Relaxed structures from a DFT study of Fe on Si's site in Si3N4 (P63/m)

They can include metastable forms and reference structures, such as a clean host or a free molecule. Learned potentials proposed many of the starting structures, and made any amorphous part.

A periodic cell (FeN48Si35, charge -2, atomic moments summing to 3.7 μB), relaxed in r2SCAN:
84
Lattice="3.8028 -6.5866 5.8122 -7.6055 0 5.8122 -3.8028 -6.5866 -5.8122" pbc="T T T"
N -2.794 -8.744 -2.178
N -6.262 -6.428 -2.151
N -2.393 -4.583 -2.178
Si -4.015 -3.941 -2.149
N -1.129 -11.034 -0.943
Si -3.578 -9.28 -0.721
N -5.174 -8.571 -0.724
N -8.991 -6.812 -0.745
N -1.454 -6.761 -0.738
Si -6.204 -5.442 -0.729
Si -1.582 -5.045 -0.732
N -4.783 -4.454 -0.666
N -1.374 -1.96 -0.735
Fe -0.3 -10.506 0.729
N -7.597 -8.779 0.706
N -2.794 -8.743 0.727
N 0.004 -8.586 0.737
Si -6.004 -8.111 0.73
Si -8.977 -7.726 0.727
Si -1.388 -7.7 0.731
N -6.19 -6.389 0.737
N -2.392 -4.581 0.738
Si -3.991 -3.92 0.747
N -3.8 -2.201 0.735
Si -2.212 -1.506 0.72
Si -2.435 -12.028 2.204
Si -5.406 -11.659 2.177
N -3.828 -10.989 2.157
Si -3.582 -9.281 2.177
N -5.174 -8.564 2.183
N -8.984 -6.808 2.198
N -1.469 -6.763 2.202
Si -6.21 -5.439 2.186
Si 1.408 -5.421 2.176
Si -9.175 -5.071 2.166
Si -1.574 -5.05 2.191
N -7.566 -4.392 2.215
N -4.797 -4.434 2.188
N 0.017 -4.378 2.185
Si -7.396 -2.68 2.179
Si 0.218 -2.662 2.182
N -1.374 -1.969 2.175
N -1.119 -11.055 2.398
N -6.215 -11.206 3.626
Si -7.816 -10.511 3.608
N -7.597 -8.784 3.619
N -2.795 -8.754 3.632
Si -6.011 -8.116 3.643
Si 1.571 -8.123 3.612
Si -1.383 -7.75 3.625
Si -8.978 -7.746 3.647
N -6.18 -6.384 3.64
N 1.335 -6.417 3.592
N -2.417 -4.599 3.64
Si -4.002 -3.915 3.625
N -6.58 -2.175 3.63
N -3.8 -2.212 3.609
Si -2.213 -1.535 3.638
Si -5.173 -1.162 3.625
N -0.013 -8.8 3.667
Si -5.371 -11.662 5.096
N -3.764 -10.98 5.052
Si -3.592 -9.269 5.082
N -5.161 -8.547 5.088
N -1.428 -6.801 5.085
Si -6.206 -5.419 5.084
Si 1.37 -5.439 5.052
Si -1.597 -5.075 5.09
N -7.589 -4.379 5.097
N -4.815 -4.39 5.061
N -0.026 -4.401 5.091
Si -7.393 -2.66 5.083
N -6.093 -11.265 6.536
N -2.776 -8.776 6.538
Si -6.027 -8.08 6.537
Si -1.38 -7.751 6.534
N 1.38 -6.383 6.533
N -6.114 -6.333 6.528
N -2.441 -4.631 6.531
Si -4.009 -3.906 6.515
N -6.585 -2.159 6.538
N -4.808 -4.393 7.942
N -5.162 -8.545 7.987
N -1.42 -6.803 7.983

A periodic cell (FeN48Si35, atomic moments summing to 3.6 μB), relaxed in r2SCAN:
84
Lattice="3.8028 -6.5866 5.8122 -7.6055 0 5.8122 -3.8028 -6.5866 -5.8122" pbc="T T T"
N -2.787 -8.76 -2.178
N -6.226 -6.403 -2.165
N -2.414 -4.606 -2.17
N -1.087 -11.02 -0.844
Si -3.595 -9.269 -0.728
N -5.178 -8.562 -0.725
N -9.015 -6.786 -0.728
N -1.418 -6.784 -0.729
Si -6.208 -5.44 -0.722
Si -1.585 -5.058 -0.718
N -4.804 -4.427 -0.693
N -1.373 -1.967 -0.729
Fe -0.225 -10.499 0.727
N -7.607 -8.778 0.72
N -2.783 -8.768 0.726
N 0.029 -8.694 0.725
Si -6.014 -8.108 0.726
Si -8.986 -7.732 0.727
Si -1.408 -7.722 0.727
N -6.194 -6.386 0.732
N -2.414 -4.608 0.736
Si -4.001 -3.914 0.741
N -3.797 -2.198 0.729
Si -2.208 -1.515 0.726
Si -2.46 -12.034 2.198
Si -5.411 -11.656 2.169
N -3.825 -10.98 2.171
Si -3.595 -9.268 2.18
N -5.178 -8.559 2.177
N -9.015 -6.787 2.183
N -1.417 -6.787 2.185
Si -6.207 -5.438 2.182
Si 1.387 -5.429 2.176
Si -9.165 -5.059 2.203
Si -1.585 -5.061 2.186
N -7.576 -4.389 2.201
N -4.811 -4.417 2.183
N 0.006 -4.389 2.182
Si -7.376 -2.675 2.183
Si 0.212 -2.671 2.179
N -1.374 -1.97 2.18
N -1.082 -11.029 2.298
N -6.23 -11.197 3.625
Si -7.821 -10.499 3.601
N -7.606 -8.78 3.629
N -2.78 -8.763 3.626
N -0.001 -8.793 3.633
Si -6.011 -8.11 3.632
Si 1.59 -8.119 3.626
Si -8.99 -7.742 3.634
Si -1.376 -7.747 3.631
N -6.191 -6.386 3.634
N 1.377 -6.402 3.613
N -2.429 -4.616 3.633
Si -4.013 -3.914 3.629
N -6.579 -2.173 3.637
N -3.804 -2.202 3.63
Si -2.213 -1.531 3.635
Si -5.18 -1.153 3.633
Si -0.21 -10.51 3.664
Si -5.365 -11.645 5.061
N -3.775 -10.976 5.065
Si -3.575 -9.263 5.081
N -5.159 -8.557 5.077
N -1.41 -6.797 5.084
Si -6.219 -5.428 5.078
Si 1.343 -5.447 5.064
Si -1.605 -5.073 5.086
N -7.598 -4.388 5.093
N -4.823 -4.406 5.074
N -0.022 -4.394 5.087
Si -7.392 -2.669 5.088
N -6.127 -11.176 6.539
N -2.775 -8.766 6.538
Si -5.963 -8.091 6.535
Si -1.375 -7.744 6.538
N -6.175 -6.373 6.531
N 1.395 -6.379 6.537
N -2.442 -4.621 6.531
Si -4.018 -3.907 6.521
N -6.585 -2.169 6.54
N -5.157 -8.557 7.993
N -1.411 -6.793 7.989
N -4.821 -4.409 7.96

A periodic cell (FeN48Si35, charge +2, atomic moments summing to 1.8 μB), relaxed in r2SCAN:
84
Lattice="3.8028 -6.5866 5.8122 -7.6055 0 5.8122 -3.8028 -6.5866 -5.8122" pbc="T T T"
N -2.779 -8.778 -2.176
N -6.188 -6.382 -2.177
N -2.421 -4.613 -2.158
N -1.012 -11.02 -0.784
Si -3.604 -9.263 -0.732
N -5.177 -8.555 -0.724
N -9.029 -6.787 -0.724
N -1.414 -6.792 -0.724
Si -6.214 -5.435 -0.72
Si -1.583 -5.059 -0.703
N -4.825 -4.4 -0.711
N -1.375 -1.979 -0.73
Fe -0.242 -10.502 0.725
N -7.606 -8.775 0.736
N -2.781 -8.788 0.727
N 0.007 -8.772 0.722
Si -6.014 -8.104 0.725
Si -8.991 -7.745 0.726
Si -1.453 -7.706 0.729
N -6.196 -6.38 0.727
N -2.43 -4.616 0.736
Si -4.012 -3.906 0.744
N -3.799 -2.194 0.718
Si -2.203 -1.534 0.728
Si -2.464 -12.052 2.179
Si -5.397 -11.66 2.158
N -3.802 -10.977 2.177
N -1.012 -11.021 2.233
Si -3.604 -9.26 2.184
N -5.18 -8.556 2.179
N -9.034 -6.789 2.179
N -1.407 -6.791 2.181
Si -6.213 -5.435 2.178
Si 1.382 -5.422 2.177
Si -9.174 -5.075 2.232
Si -1.591 -5.056 2.185
N -7.604 -4.391 2.181
N -4.827 -4.403 2.185
N 0.002 -4.394 2.181
Si -7.377 -2.676 2.182
Si 0.212 -2.677 2.178
N -1.372 -1.976 2.182
N -6.223 -11.194 3.614
Si -7.787 -10.483 3.575
N -2.777 -8.773 3.628
N 0.004 -8.773 3.595
Si -6.006 -8.092 3.626
Si 1.607 -8.107 3.634
Si -9.005 -7.741 3.634
Si -1.389 -7.737 3.635
N -6.198 -6.379 3.632
N 1.421 -6.382 3.627
N -2.428 -4.615 3.632
Si -4.013 -3.909 3.634
N -6.588 -2.174 3.633
N -3.804 -2.19 3.639
Si -2.207 -1.529 3.633
Si -5.188 -1.157 3.628
Si -0.181 -10.484 3.686
N -7.607 -8.77 3.658
Si -5.372 -11.662 5.035
N -3.8 -10.978 5.082
Si -3.577 -9.262 5.083
N -5.175 -8.57 5.077
N -1.4 -6.793 5.083
Si 1.338 -5.463 5.084
Si -6.219 -5.424 5.076
Si -1.601 -5.07 5.081
N -7.601 -4.392 5.088
N -4.822 -4.41 5.082
N 0 -4.393 5.089
Si -7.39 -2.674 5.088
N -6.212 -11.178 6.54
N -2.783 -8.762 6.537
Si -5.933 -8.079 6.535
Si -1.376 -7.742 6.537
N -6.194 -6.384 6.535
N 1.423 -6.387 6.537
N -2.427 -4.61 6.53
Si -4.011 -3.904 6.521
N -6.586 -2.175 6.54
N -5.174 -8.574 7.99
N -1.402 -6.792 7.989
N -4.82 -4.407 7.972

A periodic cell (FeN48Si35, charge -4, atomic moments summing to 2.2 μB), relaxed in r2SCAN:
84
Lattice="3.8028 -6.5866 5.8122 -7.6055 0 5.8122 -3.8028 -6.5866 -5.8122" pbc="T T T"
N -2.789 -8.73 -2.188
N -6.157 -6.381 -2.232
N -2.354 -4.578 -2.157
N -1.092 -11.022 -0.815
N -5.184 -8.573 -0.754
Si -6.162 -5.409 -0.794
N -4.731 -4.464 -0.757
Si -3.579 -9.255 -0.72
N -8.971 -6.812 -0.75
N -1.391 -6.783 -0.729
Si -1.563 -5.067 -0.732
N -1.347 -1.974 -0.737
N -7.58 -8.775 0.706
N -2.824 -8.683 0.698
Si -5.955 -8.125 0.743
Si -1.354 -7.763 0.734
Si -8.952 -7.721 0.728
N -6.162 -6.386 0.696
N -2.376 -4.601 0.732
Si -3.981 -3.95 0.677
N -3.804 -2.233 0.739
Si -2.225 -1.526 0.697
N -0.017 -8.721 0.805
Fe -0.418 -10.818 1.16
Si -2.344 -11.944 2.097
N -3.902 -11.069 2.07
Si -3.352 -9.428 2.219
N -5.131 -8.618 2.176
N -8.963 -6.808 2.198
N -1.425 -6.772 2.195
Si -6.199 -5.447 2.157
Si -9.201 -5.064 2.172
Si -1.567 -5.069 2.184
N -7.562 -4.401 2.197
N -4.784 -4.437 2.154
N 0.023 -4.381 2.172
Si -7.395 -2.688 2.183
Si 0.225 -2.662 2.177
N -1.371 -1.983 2.151
N -1.737 -10.383 2.57
Si -0.218 -10.459 3.429
N -6.242 -11.239 3.633
N -7.588 -8.795 3.62
Si -5.976 -8.153 3.609
Si 1.587 -8.103 3.623
Si -8.954 -7.751 3.648
N -6.15 -6.402 3.617
N 1.393 -6.391 3.584
N -2.415 -4.611 3.631
Si -3.993 -3.91 3.603
N -6.569 -2.197 3.639
N -3.787 -2.197 3.601
Si -2.195 -1.498 3.607
Si -5.174 -1.167 3.624
Si -7.831 -10.519 3.686
N 0.012 -8.733 3.717
N -2.902 -8.548 3.712
Si -1.385 -7.728 3.653
N -3.76 -10.963 5.036
Si -5.378 -11.652 5.099
Si -3.618 -9.231 5.095
N -5.216 -8.59 5.109
N -1.402 -6.776 5.114
Si -6.188 -5.448 5.07
Si 1.389 -5.427 5.057
Si -1.588 -5.063 5.096
N -7.563 -4.399 5.107
N -4.815 -4.383 5.052
N -0.019 -4.381 5.056
Si -7.377 -2.683 5.09
N -6.133 -11.281 6.534
N -2.783 -8.772 6.548
Si -1.368 -7.76 6.536
N -6.116 -6.368 6.521
N 1.293 -6.44 6.468
N -2.483 -4.659 6.518
Si -4.018 -3.896 6.525
N -6.56 -2.165 6.537
Si -6.083 -8.147 6.554
N -5.157 -8.555 7.998
N -1.466 -6.83 7.989
Si -6.19 -5.427 7.974
Si -1.644 -5.098 7.98
N -4.813 -4.381 7.969

A periodic cell (FeN48Si35, charge -3, atomic moments summing to 3 μB), relaxed in r2SCAN:
84
Lattice="3.8028 -6.5866 5.8122 -7.6055 0 5.8122 -3.8028 -6.5866 -5.8122" pbc="T T T"
N -2.788 -8.733 -2.182
N -6.205 -6.422 -2.188
N -2.367 -4.599 -2.162
N -1.133 -10.972 -0.816
N -8.972 -6.815 -0.751
Si -6.152 -5.422 -0.761
N -4.737 -4.452 -0.773
Si -3.568 -9.268 -0.717
N -5.176 -8.583 -0.739
N -1.406 -6.777 -0.728
Si -1.573 -5.065 -0.724
N -1.358 -1.948 -0.729
N -7.581 -8.773 0.708
N -2.801 -8.708 0.706
Si -5.958 -8.126 0.749
Si -8.954 -7.72 0.729
Si -1.348 -7.747 0.73
N -6.156 -6.388 0.711
N -2.384 -4.589 0.733
Si -3.981 -3.927 0.667
N -3.792 -2.2 0.724
Si -2.207 -1.505 0.719
N 0.019 -8.663 0.769
Fe -0.212 -10.691 1.058
N -3.984 -11.052 2.137
N -4.785 -4.421 2.143
Si -2.576 -12.022 2.201
Si -3.395 -9.422 2.194
N -5.124 -8.607 2.179
N -8.97 -6.806 2.197
N -1.436 -6.768 2.192
Si -6.189 -5.442 2.166
Si 1.408 -5.42 2.176
Si -9.174 -5.066 2.179
Si -1.575 -5.063 2.184
N -7.549 -4.398 2.214
N 0.016 -4.378 2.187
Si -7.391 -2.686 2.183
Si 0.229 -2.662 2.182
N -1.368 -1.98 2.168
N -1.647 -10.634 2.404
Si -0.204 -10.489 3.406
N -6.281 -11.255 3.649
N -7.581 -8.782 3.622
Si -5.969 -8.141 3.615
Si 1.578 -8.108 3.616
Si -8.956 -7.746 3.65
Si -1.378 -7.733 3.637
N -6.147 -6.392 3.624
N 1.375 -6.392 3.609
N -2.424 -4.612 3.633
Si -4.005 -3.915 3.601
N -6.576 -2.189 3.64
N -3.795 -2.208 3.598
Si -2.203 -1.541 3.63
Si -5.178 -1.175 3.627
Si -7.853 -10.497 3.689
N -0.002 -8.76 3.669
N -2.831 -8.655 3.676
N -3.742 -10.979 5.017
N -4.832 -4.368 5.048
Si -5.351 -11.661 5.074
Si -3.595 -9.253 5.082
N -5.175 -8.568 5.099
N -1.405 -6.787 5.101
Si -6.2 -5.432 5.073
Si 1.382 -5.411 5.064
Si -1.608 -5.071 5.094
N -7.58 -4.388 5.107
N -0.035 -4.392 5.092
Si -7.387 -2.672 5.09
N -6.039 -11.253 6.522
N -2.775 -8.786 6.541
Si -6.042 -8.104 6.544
Si -1.381 -7.763 6.529
N 1.392 -6.375 6.546
N -6.104 -6.342 6.527
N -2.513 -4.675 6.513
Si -4.04 -3.89 6.523
N -6.568 -2.158 6.538
N -5.146 -8.536 7.997
N -1.459 -6.83 7.985
Si -1.727 -5.109 7.987
N -4.827 -4.369 7.977

A periodic cell (FeN48Si35, charge -1, atomic moments summing to 4.5 μB), relaxed in r2SCAN:
84
Lattice="3.8028 -6.5866 5.8122 -7.6055 0 5.8122 -3.8028 -6.5866 -5.8122" pbc="T T T"
N -2.79 -8.752 -2.177
N -6.244 -6.416 -2.155
N -2.406 -4.596 -2.179
N -1.107 -11.033 -0.883
Si -3.585 -9.274 -0.723
N -5.174 -8.566 -0.723
N -8.997 -6.805 -0.739
N -1.437 -6.771 -0.734
Si -6.208 -5.441 -0.722
Si -1.585 -5.051 -0.728
N -4.795 -4.441 -0.684
N -1.374 -1.96 -0.734
Fe -0.256 -10.513 0.727
N -7.6 -8.781 0.715
N -2.782 -8.758 0.727
N 0.017 -8.632 0.731
Si -6.008 -8.11 0.729
Si -8.979 -7.732 0.727
Si -1.387 -7.709 0.729
N -6.192 -6.388 0.736
N -2.403 -4.592 0.735
Si -3.997 -3.916 0.741
N -3.799 -2.197 0.729
Si -2.21 -1.51 0.723
Si -2.453 -12.036 2.207
Si -5.41 -11.658 2.176
N -3.828 -10.985 2.167
Si -3.587 -9.274 2.178
N -5.175 -8.562 2.181
N -8.993 -6.803 2.192
N -1.445 -6.772 2.194
Si -6.208 -5.437 2.185
Si 1.395 -5.422 2.173
Si -9.167 -5.073 2.182
Si -1.581 -5.054 2.187
N -7.572 -4.39 2.208
N -4.803 -4.424 2.183
N 0.01 -4.38 2.184
Si -7.39 -2.676 2.18
Si 0.215 -2.664 2.181
N -1.373 -1.965 2.178
N -1.102 -11.044 2.337
N -6.224 -11.206 3.63
Si -7.82 -10.507 3.61
N -7.6 -8.785 3.629
N -2.788 -8.758 3.631
N -0.009 -8.798 3.648
Si -6.01 -8.112 3.638
Si 1.578 -8.121 3.616
Si -8.981 -7.745 3.643
Si -1.382 -7.747 3.627
N -6.185 -6.384 3.638
N 1.353 -6.409 3.598
N -2.423 -4.605 3.637
Si -4.007 -3.913 3.626
N -6.582 -2.173 3.632
N -3.801 -2.207 3.616
Si -2.212 -1.534 3.638
Si -5.176 -1.161 3.628
Si -0.215 -10.52 3.658
Si -5.366 -11.661 5.083
N -3.77 -10.978 5.06
Si -3.587 -9.265 5.082
N -5.163 -8.549 5.085
N -1.419 -6.798 5.085
Si -6.212 -5.419 5.08
Si 1.352 -5.449 5.052
Si -1.602 -5.073 5.088
N -7.595 -4.38 5.092
N -4.819 -4.394 5.067
N -0.023 -4.398 5.088
Si -7.393 -2.663 5.085
N -6.107 -11.24 6.538
N -2.776 -8.771 6.538
Si -6.004 -8.075 6.536
Si -1.379 -7.747 6.536
N 1.391 -6.378 6.535
N -6.138 -6.342 6.528
N -2.441 -4.627 6.532
Si -4.014 -3.908 6.521
N -6.585 -2.162 6.539
N -5.162 -8.548 7.988
N -1.414 -6.798 7.987
N -4.815 -4.399 7.958

A periodic cell (FeN48Si35, charge +1, atomic moments summing to 0.9 μB), relaxed in r2SCAN:
84
Lattice="3.8028 -6.5866 5.8122 -7.6055 0 5.8122 -3.8028 -6.5866 -5.8122" pbc="T T T"
N -2.777 -8.77 -2.175
N -6.192 -6.383 -2.18
N -2.418 -4.606 -2.167
N -1.018 -11.015 -0.769
Si -3.6 -9.261 -0.731
N -5.175 -8.553 -0.726
N -9.017 -6.792 -0.729
N -1.419 -6.784 -0.728
Si -6.215 -5.431 -0.726
Si -1.583 -5.053 -0.714
N -4.819 -4.402 -0.718
N -1.371 -1.971 -0.731
Fe -0.213 -10.461 0.725
N -7.602 -8.774 0.731
N -2.787 -8.77 0.727
N -0.002 -8.733 0.725
Si -6.011 -8.101 0.726
Si -8.987 -7.741 0.726
Si -1.445 -7.698 0.729
N -6.192 -6.377 0.724
N -2.423 -4.607 0.732
Si -4.009 -3.906 0.735
N -3.798 -2.193 0.718
Si -2.205 -1.528 0.724
Si -2.447 -12.039 2.177
Si -5.393 -11.658 2.165
N -3.802 -10.975 2.175
N -1.018 -11.017 2.219
Si -3.598 -9.26 2.183
N -5.176 -8.553 2.18
N -9.021 -6.791 2.182
N -1.417 -6.781 2.185
Si -6.215 -5.432 2.177
Si 1.388 -5.42 2.179
Si -9.182 -5.072 2.21
Si -1.588 -5.05 2.184
N -7.601 -4.39 2.178
N -4.821 -4.405 2.181
N 0.006 -4.387 2.181
Si -7.382 -2.675 2.179
Si 0.216 -2.671 2.179
N -1.37 -1.97 2.178
N -6.221 -11.196 3.619
Si -7.792 -10.483 3.6
N -2.774 -8.771 3.629
N 0.006 -8.771 3.607
Si -6.004 -8.091 3.63
Si 1.605 -8.1 3.631
Si -8.993 -7.739 3.633
Si -1.383 -7.736 3.634
N -6.194 -6.374 3.632
N 1.415 -6.377 3.628
N -2.424 -4.609 3.634
Si -4.01 -3.907 3.63
N -6.581 -2.176 3.63
N -3.799 -2.192 3.631
Si -2.206 -1.525 3.631
Si -5.181 -1.157 3.628
Si -0.188 -10.484 3.663
N -7.601 -8.769 3.653
Si -5.38 -11.662 5.054
N -3.799 -10.977 5.082
Si -3.579 -9.262 5.084
N -5.165 -8.552 5.079
N -1.405 -6.789 5.083
Si -6.218 -5.421 5.08
Si 1.356 -5.45 5.088
Si -1.596 -5.065 5.084
N -7.599 -4.386 5.087
N -4.817 -4.405 5.081
N 0.001 -4.39 5.09
Si -7.388 -2.669 5.084
N -6.198 -11.197 6.538
N -2.777 -8.764 6.537
Si -5.951 -8.082 6.536
Si -1.376 -7.741 6.535
N -6.187 -6.376 6.536
N 1.415 -6.386 6.538
N -2.427 -4.61 6.534
Si -4.01 -3.903 6.527
N -6.585 -2.173 6.538
N -5.166 -8.554 7.992
N -1.403 -6.792 7.988
N -4.816 -4.401 7.98

A periodic cell (FeN48Si35, charge +1, atomic moments summing to 2.8 μB), relaxed in r2SCAN:
84
Lattice="3.8028 -6.5866 5.8122 -7.6055 0 5.8122 -3.8028 -6.5866 -5.8122" pbc="T T T"
N -2.782 -8.769 -2.176
N -6.218 -6.402 -2.169
N -2.418 -4.611 -2.17
N -1.064 -11.047 -0.789
Si -3.599 -9.269 -0.73
N -5.177 -8.562 -0.722
N -9.023 -6.781 -0.724
N -1.41 -6.787 -0.727
Si -6.216 -5.443 -0.724
Si -1.584 -5.055 -0.715
N -4.816 -4.421 -0.715
N -1.377 -1.977 -0.731
Fe -0.244 -10.469 0.726
N -7.609 -8.774 0.737
N -2.773 -8.779 0.726
N 0.055 -8.716 0.721
Si -6.015 -8.105 0.727
Si -8.99 -7.733 0.727
Si -1.429 -7.706 0.726
N -6.193 -6.383 0.73
N -2.423 -4.616 0.732
Si -4.01 -3.917 0.734
N -3.801 -2.204 0.715
Si -2.21 -1.534 0.726
Si -2.477 -12.06 2.187
Si -5.411 -11.659 2.168
N -1.062 -11.055 2.24
N -3.819 -10.981 2.172
Si -3.598 -9.268 2.182
N -5.178 -8.558 2.179
N -9.024 -6.784 2.182
N -1.406 -6.79 2.181
Si -6.211 -5.436 2.18
Si 1.384 -5.421 2.182
Si -9.171 -5.057 2.205
Si -1.588 -5.057 2.184
N -7.586 -4.39 2.193
N -4.818 -4.412 2.18
N 0.003 -4.389 2.182
Si -7.369 -2.677 2.184
Si 0.211 -2.672 2.178
N -1.376 -1.978 2.181
N -6.229 -11.195 3.626
Si -7.808 -10.499 3.61
N -2.773 -8.774 3.624
N 0 -8.794 3.591
Si -6.004 -8.098 3.631
Si 1.599 -8.115 3.627
Si -8.997 -7.738 3.632
Si -1.38 -7.746 3.632
N -6.194 -6.38 3.634
N 1.385 -6.398 3.617
N -2.432 -4.62 3.63
Si -4.015 -3.91 3.629
N -6.58 -2.172 3.638
N -3.805 -2.196 3.635
Si -2.212 -1.535 3.636
Si -5.182 -1.151 3.634
Si -0.201 -10.513 3.655
N -7.606 -8.777 3.668
Si -5.372 -11.644 5.061
N -3.785 -10.978 5.071
Si -3.569 -9.267 5.082
N -5.152 -8.551 5.075
N -1.403 -6.798 5.082
Si 1.327 -5.471 5.078
Si -6.217 -5.417 5.076
Si -1.609 -5.074 5.083
N -7.601 -4.387 5.09
N -4.823 -4.398 5.079
N -0.016 -4.396 5.09
Si -7.391 -2.669 5.088
N -6.152 -11.136 6.54
N -2.775 -8.767 6.537
Si -5.91 -8.056 6.535
Si -1.374 -7.745 6.538
N -6.168 -6.36 6.534
N 1.382 -6.399 6.537
N -2.441 -4.621 6.533
Si -4.018 -3.903 6.528
N -6.586 -2.17 6.541
N -5.152 -8.553 7.994
N -1.406 -6.793 7.99
N -4.823 -4.4 7.982

A periodic cell (FeN48Si35, charge -3, atomic moments summing to 2.9 μB), relaxed in r2SCAN:
84
Lattice="3.8028 -6.5866 5.8122 -7.6055 0 5.8122 -3.8028 -6.5866 -5.8122" pbc="T T T"
N -2.827 -8.756 -2.162
N -6.34 -6.452 -2.144
N -2.39 -4.579 -2.143
Si -4.022 -3.982 -2.112
N -1.145 -11.091 -0.998
Si -3.61 -9.298 -0.705
N -5.209 -8.585 -0.713
N -9.042 -6.816 -0.725
N -1.486 -6.779 -0.723
Si -6.249 -5.461 -0.732
Si -1.596 -5.066 -0.712
N -1.404 -1.992 -0.72
N -4.811 -4.495 -0.633
N -7.63 -8.79 0.715
N -2.834 -8.739 0.737
N 0.002 -8.58 0.746
Si -6.035 -8.121 0.743
Si -9.014 -7.734 0.743
Si -1.398 -7.731 0.745
Si -2.25 -1.55 0.734
Fe -0.581 -10.461 0.756
N -6.234 -6.404 0.751
N -2.413 -4.605 0.761
Si -4.022 -3.961 0.771
N -3.836 -2.244 0.756
Si -2.435 -12.032 2.175
Si -5.417 -11.671 2.194
N -3.845 -11 2.166
Si -3.61 -9.297 2.184
N -5.203 -8.572 2.198
N -9.028 -6.811 2.209
N -1.503 -6.79 2.22
Si -6.256 -5.455 2.201
Si 1.393 -5.44 2.211
Si -9.241 -5.063 2.16
Si -1.595 -5.078 2.211
N -4.829 -4.466 2.21
N -7.607 -4.407 2.227
N -0.006 -4.4 2.206
Si -7.423 -2.698 2.196
Si 0.187 -2.684 2.201
N -1.408 -2.001 2.194
N -1.077 -11.198 2.485
N -6.226 -11.202 3.631
Si -7.83 -10.526 3.609
N -7.627 -8.793 3.622
N -2.815 -8.784 3.641
Si 1.538 -8.139 3.625
Si -1.404 -7.78 3.639
N 1.286 -6.44 3.617
Si -4.029 -3.936 3.638
N -6.604 -2.197 3.65
N -3.836 -2.234 3.624
Si -5.201 -1.17 3.646
N -0.04 -8.833 3.69
Si -6.04 -8.13 3.663
Si -9.01 -7.756 3.66
N -6.214 -6.398 3.659
N -2.446 -4.623 3.655
Si -2.252 -1.543 3.65
Si -5.437 -11.651 5.137
N -3.806 -10.995 5.076
Si -3.616 -9.29 5.093
N -5.172 -8.545 5.1
N -1.463 -6.826 5.101
Si -6.224 -5.438 5.108
Si 1.361 -5.442 5.104
Si -1.619 -5.098 5.105
N -7.604 -4.399 5.126
N -4.835 -4.409 5.073
N -0.057 -4.416 5.104
Si -7.42 -2.68 5.101
N 1.314 -6.446 6.544
N -2.462 -4.646 6.544
Si -4.031 -3.921 6.523
N -6.187 -11.229 6.554
N -2.801 -8.8 6.554
Si -6.045 -8.092 6.554
Si -1.405 -7.775 6.55
N -6.117 -6.341 6.552
N -6.617 -2.176 6.557
N -4.829 -4.405 7.942
N -5.175 -8.548 8.007
N -1.457 -6.819 7.997
